Relaxed structures: Ga4AlAs5

Biaxial strain was applied to Ga4AlAs5 in the (001) plane. Positive strain is tensile. The atoms and the rest of the lattice relaxed, so that the only stress is the imposed one.

Ga4AlAs5 (I-4), -0.8% biaxial strain in the (001) plane, relaxed in PBEsol (GPAW):
{"group": "I-4", "cell": {"a": 8.924, "c": 5.732}, "sites": [["Al", "2b", 0, 0, 0.5], ["As", "2d", 0, 0.5, 0.75], ["As", "8g", 0.0998, 0.1995, 0.2501], ["Ga", "8g", 0.1001, 0.6998, 0.0003]]}

Ga4AlAs5 (I-4), -1.6% biaxial strain in the (001) plane, relaxed in PBEsol (GPAW):
{"group": "I-4", "cell": {"a": 8.852, "c": 5.775}, "sites": [["Al", "2b", 0, 0, 0.5], ["As", "2d", 0, 0.5, 0.75], ["As", "8g", 0.0997, 0.1994, 0.2499], ["Ga", "8g", 0.1002, 0.6998, 0.0004]]}

Ga4AlAs5 (I-4), -2.4% biaxial strain in the (001) plane, relaxed in PBEsol (GPAW):
{"group": "I-4", "cell": {"a": 8.78, "c": 5.817}, "sites": [["Al", "2b", 0, 0, 0.5], ["As", "2d", 0, 0.5, 0.75], ["As", "8g", 0.0996, 0.1994, 0.2498], ["Ga", "8g", 0.1003, 0.6997, 0.0004]]}

Ga4AlAs5 (I-4), -2.4% biaxial strain in the (001) plane, other dimensions held, relaxed in PBEsol (GPAW):
{"group": "I-4", "cell": {"a": 8.78, "c": 5.689}, "sites": [["Al", "2b", 0, 0, 0.5], ["As", "2d", 0, 0.5, 0.75], ["As", "8g", 0.0997, 0.1994, 0.25], ["Ga", "8g", 0.1002, 0.6998, 0.0003]]}
